Relaxed structures: NbMoSe4

A uniaxial stress strained NbMoSe4 along [100]. Positive strain is tensile. Indices refer to the conventional cell of the ordered crystal (Cm). The atoms and the rest of the lattice relaxed, so that the only stress is the imposed one.

NbMoSe4 (Cm), -1.5% uniaxial strain along [100], relaxed in r2SCAN+D3(BJ) (VASP):
{"group": "Cm", "cell": {"a": 12.612, "b": 3.392, "c": 5.879, "beta": 98.63}, "sites": [["Mo", "2a", 0.0004, 0, 0.3381], ["Nb", "2a", 0.0004, 0.5, 0.8281], ["Se", "2a", 0.1302, 0.5, 0.2125], ["Se", "2a", 0.1338, 0, 0.7065], ["Se", "2a", 0.3663, 0.5, 0.62], ["Se", "2a", 0.37, 0, 0.1286]]}

NbMoSe4 (Cm), -1.5% uniaxial strain along [100], relaxed in rev-vdW-DF2 (VASP):
{"group": "Cm", "cell": {"a": 12.567, "b": 3.389, "c": 5.873, "beta": 98.58}, "sites": [["Mo", "2a", 0.0004, 0, 0.3366], ["Nb", "2a", 0.0004, 0.5, 0.8299], ["Se", "2a", 0.1326, 0.5, 0.2129], ["Se", "2a", 0.1356, 0, 0.7065], ["Se", "2a", 0.3645, 0.5, 0.6197], ["Se", "2a", 0.3675, 0, 0.128]]}

NbMoSe4 (Cm), -0.75% uniaxial strain along [100], relaxed in r2SCAN+D3(BJ) (VASP):
{"group": "Cm", "cell": {"a": 12.708, "b": 3.39, "c": 5.875, "beta": 98.75}, "sites": [["Mo", "2a", 0.0003, 0, 0.3385], ["Nb", "2a", 0.0004, 0.5, 0.8276], ["Se", "2a", 0.1293, 0.5, 0.213], ["Se", "2a", 0.1332, 0, 0.7072], ["Se", "2a", 0.367, 0.5, 0.6194], ["Se", "2a", 0.3708, 0, 0.1279]]}

NbMoSe4 (Cm), -0.75% uniaxial strain along [100], relaxed in rev-vdW-DF2 (VASP):
{"group": "Cm", "cell": {"a": 12.662, "b": 3.387, "c": 5.87, "beta": 98.71}, "sites": [["Mo", "2a", 0.0003, 0, 0.3374], ["Nb", "2a", 0.0004, 0.5, 0.8291], ["Se", "2a", 0.1316, 0.5, 0.2134], ["Se", "2a", 0.1351, 0, 0.7073], ["Se", "2a", 0.3651, 0.5, 0.6191], ["Se", "2a", 0.3685, 0, 0.1273]]}

NbMoSe4 (Cm), +0.75% uniaxial strain along [100], relaxed in r2SCAN+D3(BJ) (VASP):
{"group": "Cm", "cell": {"a": 12.9, "b": 3.387, "c": 5.87, "beta": 99.02}, "sites": [["Mo", "2a", 0.4998, 0.5, 0.6609], ["Nb", "2a", 0.4997, 0, 0.173], ["Se", "2a", 0.1275, 0.5, 0.8735], ["Se", "2a", 0.1316, 0, 0.3819], ["Se", "2a", 0.3681, 0.5, 0.2913], ["Se", "2a", 0.3723, 0, 0.7857]]}

NbMoSe4 (Cm), +0.75% uniaxial strain along [100], relaxed in rev-vdW-DF2 (VASP):
{"group": "Cm", "cell": {"a": 12.854, "b": 3.383, "c": 5.865, "beta": 99.0}, "sites": [["Mo", "2a", 0.0003, 0, 0.3378], ["Nb", "2a", 0.0004, 0.5, 0.8287], ["Se", "2a", 0.13, 0.5, 0.2149], ["Se", "2a", 0.1337, 0, 0.7089], ["Se", "2a", 0.3666, 0.5, 0.6176], ["Se", "2a", 0.3701, 0, 0.1258]]}

NbMoSe4 (Cm), +1.5% uniaxial strain along [100], relaxed in r2SCAN+D3(BJ) (VASP):
{"group": "Cm", "cell": {"a": 12.996, "b": 3.386, "c": 5.869, "beta": 99.19}, "sites": [["Mo", "2a", 0.0002, 0, 0.3394], ["Nb", "2a", 0.0003, 0.5, 0.8267], ["Se", "2a", 0.1269, 0.5, 0.2151], ["Se", "2a", 0.1312, 0, 0.7095], ["Se", "2a", 0.3692, 0.5, 0.6173], ["Se", "2a", 0.3733, 0, 0.1257]]}

NbMoSe4 (Cm), +1.5% uniaxial strain along [100], relaxed in rev-vdW-DF2 (VASP):
{"group": "Cm", "cell": {"a": 12.949, "b": 3.381, "c": 5.865, "beta": 99.18}, "sites": [["Mo", "2a", 0.0002, 0, 0.3374], ["Nb", "2a", 0.0003, 0.5, 0.8291], ["Se", "2a", 0.1294, 0.5, 0.2159], ["Se", "2a", 0.1329, 0, 0.7098], ["Se", "2a", 0.3675, 0.5, 0.6167], ["Se", "2a", 0.3707, 0, 0.1248]]}

NbMoSe4 (Cm), +1.5% uniaxial strain along [100], other dimensions held, relaxed in r2SCAN+D3(BJ) (VASP):
{"group": "Cm", "cell": {"a": 12.996, "b": 3.388, "c": 5.875, "beta": 98.99}, "sites": [["Mo", "2a", 0.4998, 0.5, 0.6607], ["Nb", "2a", 0.4997, 0, 0.1732], ["Se", "2a", 0.1266, 0.5, 0.8734], ["Se", "2a", 0.1307, 0, 0.3817], ["Se", "2a", 0.369, 0.5, 0.2915], ["Se", "2a", 0.3732, 0, 0.7859]]}

NbMoSe4 (Cm), +1.5% uniaxial strain along [100], other dimensions held, relaxed in rev-vdW-DF2 (VASP):
{"group": "Cm", "cell": {"a": 12.949, "b": 3.385, "c": 5.87, "beta": 98.98}, "sites": [["Mo", "2a", 0.0002, 0, 0.3374], ["Nb", "2a", 0.0003, 0.5, 0.829], ["Se", "2a", 0.1292, 0.5, 0.2149], ["Se", "2a", 0.1327, 0, 0.7087], ["Se", "2a", 0.3676, 0.5, 0.6178], ["Se", "2a", 0.3709, 0, 0.1259]]}
